Relaxed structures: CaMnF6

In CaMnF6, one Ca atom in 6 was replaced by Sr, La or Bi. All runs used one cell of 48 atoms, in which the atoms and the lattice relaxed.

CaMnF6 (P312), spin-polarized, relaxed in r2SCAN+rVV10:
{"group": "P312", "cell": {"a": 5.019, "c": 4.84}, "sites": [["Ca", "1a", 0, 0, 0], ["F", "6l", 0.3759, 0.0401, 0.7177], ["Mn", "1f", "2/3", "1/3", 0.5]]}

CaMnF6 (P312), spin-polarized, relaxed in HSEsol:
{"group": "P312", "cell": {"a": 5.074, "c": 4.799}, "sites": [["Ca", "1a", 0, 0, 0], ["F", "6l", 0.3783, 0.0495, 0.7174], ["Mn", "1f", "2/3", "1/3", 0.5]]}

Sr substituting for Ca in CaMnF6 (P312), 1 in 6, spin-polarized, relaxed in r2SCAN:
{"group": "R32", "cell": {"a": 8.853, "c": 29.227}, "sites": [["Ca", "3b", 0, 0, 0.5], ["Ca", "6c", 0, 0, 0.1638], ["Ca", "6c", 0, 0, 0.3329], ["F", "18f", 0.0794, 0.5197, 0.6181], ["F", "18f", 0.0863, 0.2294, 0.7882], ["F", "18f", 0.0864, 0.2359, 0.6207], ["F", "18f", 0.0923, 0.2385, 0.1183], ["F", "18f", 0.0978, 0.2332, 0.4528], ["F", "18f", 0.1005, 0.5362, 0.9514], ["Mn", "18f", 0.0036, 0.3427, 0.9162], ["Sr", "3a", 0, 0, 0]]}

Sr substituting for Ca in CaMnF6 (P312), 1 in 6, spin-polarized, relaxed in PBEsol:
{"group": "R32", "cell": {"a": 8.894, "c": 29.053}, "sites": [["Ca", "3a", 0, 0, 0], ["Ca", "6c", 0, 0, 0.1671], ["Ca", "6c", 0, 0, 0.336], ["F", "18f", 0.0805, 0.5189, 0.1185], ["F", "18f", 0.0851, 0.2347, 0.1207], ["F", "18f", 0.0854, 0.2289, 0.2882], ["F", "18f", 0.0907, 0.2374, 0.6185], ["F", "18f", 0.0962, 0.2329, 0.9531], ["F", "18f", 0.1009, 0.5351, 0.4516], ["Mn", "18f", 0.0035, 0.3423, 0.4162], ["Sr", "3b", 0, 0, 0.5]]}

Sr substituting for Ca in CaMnF6 (P312), 1 in 6, spin-polarized, relaxed in r2SCAN+rVV10:
{"group": "R32", "cell": {"a": 8.754, "c": 29.208}, "sites": [["Ca", "3b", 0, 0, 0.5], ["Ca", "6c", 0, 0, 0.1637], ["Ca", "6c", 0, 0, 0.333], ["F", "18f", 0.0793, 0.5223, 0.6179], ["F", "18f", 0.0887, 0.2304, 0.7883], ["F", "18f", 0.0895, 0.2375, 0.6208], ["F", "18f", 0.0933, 0.5222, 0.7851], ["F", "18f", 0.0997, 0.5337, 0.1193], ["F", "18f", 0.0999, 0.5376, 0.9515], ["Mn", "18f", 0.0035, 0.3424, 0.9161], ["Sr", "3a", 0, 0, 0]]}

Sr substituting for Ca in CaMnF6 (P312), 1 in 6, spin-polarized, relaxed in HSEsol:
{"group": "R32", "cell": {"a": 8.849, "c": 28.949}, "sites": [["Ca", "3b", 0, 0, 0.5], ["Ca", "6c", 0, 0, 0.164], ["Ca", "6c", 0, 0, 0.3329], ["F", "18f", 0.0805, 0.5177, 0.6183], ["F", "18f", 0.0839, 0.2348, 0.6205], ["F", "18f", 0.0841, 0.2289, 0.788], ["F", "18f", 0.0895, 0.2376, 0.1183], ["F", "18f", 0.0951, 0.233, 0.4529], ["F", "18f", 0.0997, 0.2326, 0.2847], ["Mn", "18f", 0.0035, 0.3423, 0.9162], ["Sr", "3a", 0, 0, 0]]}

Sr substituting for Ca in CaMnF6 (P312), 1 in 6, spin-polarized, relaxed in HSE06:
{"group": "R32", "cell": {"a": 8.962, "c": 29.233}, "sites": [["Ca", "3a", 0, 0, 0], ["Ca", "6c", 0, 0, 0.1671], ["Ca", "6c", 0, 0, 0.3359], ["F", "18f", 0.0811, 0.5168, 0.1182], ["F", "18f", 0.0831, 0.229, 0.2879], ["F", "18f", 0.0832, 0.2347, 0.1203], ["F", "18f", 0.0885, 0.2374, 0.6183], ["F", "18f", 0.0938, 0.2329, 0.9529], ["F", "18f", 0.0984, 0.2327, 0.7847], ["Mn", "18f", 0.0033, 0.342, 0.4162], ["Sr", "3b", 0, 0, 0.5]]}

La substituting for Ca in CaMnF6 (P312), 1 in 6, spin-polarized, relaxed in r2SCAN:
{"group": "R32", "cell": {"a": 8.852, "c": 29.32}, "sites": [["Ca", "3b", 0, 0, 0.5], ["Ca", "6c", 0, 0, 0.1647], ["Ca", "6c", 0, 0, 0.3336], ["F", "18f", 0.0872, 0.5272, 0.6196], ["F", "18f", 0.0889, 0.2297, 0.7875], ["F", "18f", 0.0897, 0.2387, 0.6209], ["F", "18f", 0.0906, 0.236, 0.1184], ["F", "18f", 0.0991, 0.2321, 0.2855], ["F", "18f", 0.0992, 0.233, 0.4531], ["La", "3a", 0, 0, 0], ["Mn", "18f", 0.0033, 0.3424, 0.916]]}

La substituting for Ca in CaMnF6 (P312), 1 in 6, spin-polarized, relaxed in PBEsol:
{"group": "R32", "cell": {"a": 8.895, "c": 29.138}, "sites": [["Ca", "3a", 0, 0, 0], ["Ca", "6c", 0, 0, 0.1664], ["Ca", "6c", 0, 0, 0.335], ["F", "18f", 0.0882, 0.2295, 0.2875], ["F", "18f", 0.0882, 0.2366, 0.1207], ["F", "18f", 0.0891, 0.2351, 0.6187], ["F", "18f", 0.0898, 0.5262, 0.12], ["F", "18f", 0.0971, 0.2319, 0.7858], ["F", "18f", 0.0978, 0.2331, 0.9535], ["La", "3b", 0, 0, 0.5], ["Mn", "18f", 0.0028, 0.3418, 0.4159]]}

La substituting for Ca in CaMnF6 (P312), 1 in 6, spin-polarized, relaxed in r2SCAN+rVV10:
{"group": "R32", "cell": {"a": 8.751, "c": 29.303}, "sites": [["Ca", "3a", 0, 0, 0], ["Ca", "6c", 0, 0, 0.1663], ["Ca", "6c", 0, 0, 0.3354], ["F", "18f", 0.0858, 0.5297, 0.1193], ["F", "18f", 0.0914, 0.2307, 0.2877], ["F", "18f", 0.0924, 0.5186, 0.7879], ["F", "18f", 0.0939, 0.2374, 0.6184], ["F", "18f", 0.1, 0.5354, 0.6195], ["F", "18f", 0.1007, 0.5356, 0.4522], ["La", "3b", 0, 0, 0.5], ["Mn", "18f", 0.0034, 0.3424, 0.416]]}

Bi substituting for Ca in CaMnF6 (P312), 1 in 6, spin-polarized, relaxed in r2SCAN:
{"group": "R32", "cell": {"a": 8.823, "c": 29.205}, "sites": [["Bi", "3a", 0, 0, 0], ["Ca", "3b", 0, 0, 0.5], ["Ca", "6c", 0, 0, 0.1661], ["Ca", "6c", 0, 0, 0.3338], ["F", "18f", 0.0914, 0.2336, 0.1187], ["F", "18f", 0.0932, 0.2382, 0.6202], ["F", "18f", 0.0936, 0.5307, 0.6209], ["F", "18f", 0.0944, 0.2334, 0.7865], ["F", "18f", 0.0963, 0.2336, 0.2862], ["F", "18f", 0.0979, 0.5293, 0.1201], ["Mn", "18f", 0.002, 0.3381, 0.9163]]}

Bi substituting for Ca in CaMnF6 (P312), 1 in 6, spin-polarized, relaxed in PBEsol:
{"group": "R32", "cell": {"a": 8.867, "c": 29.039}, "sites": [["Bi", "3a", 0, 0, 0], ["Ca", "3b", 0, 0, 0.5], ["Ca", "6c", 0, 0, 0.1661], ["Ca", "6c", 0, 0, 0.3338], ["F", "18f", 0.0898, 0.2328, 0.1189], ["F", "18f", 0.0914, 0.237, 0.6203], ["F", "18f", 0.0927, 0.2327, 0.7867], ["F", "18f", 0.0941, 0.5301, 0.621], ["F", "18f", 0.0946, 0.2328, 0.2864], ["F", "18f", 0.0964, 0.2347, 0.4536], ["Mn", "18f", 0.002, 0.338, 0.9163]]}

Bi substituting for Ca in CaMnF6 (P312), 1 in 6, spin-polarized, relaxed in r2SCAN+rVV10:
{"group": "R32", "cell": {"a": 8.726, "c": 29.182}, "sites": [["Bi", "3b", 0, 0, 0.5], ["Ca", "3a", 0, 0, 0], ["Ca", "6c", 0, 0, 0.1662], ["Ca", "6c", 0, 0, 0.3339], ["F", "18f", 0.0919, 0.5324, 0.1208], ["F", "18f", 0.0938, 0.5231, 0.787], ["F", "18f", 0.0943, 0.2346, 0.6186], ["F", "18f", 0.097, 0.2342, 0.2865], ["F", "18f", 0.0972, 0.5315, 0.62], ["F", "18f", 0.0989, 0.5316, 0.4528], ["Mn", "18f", 0.0021, 0.3383, 0.4163]]}
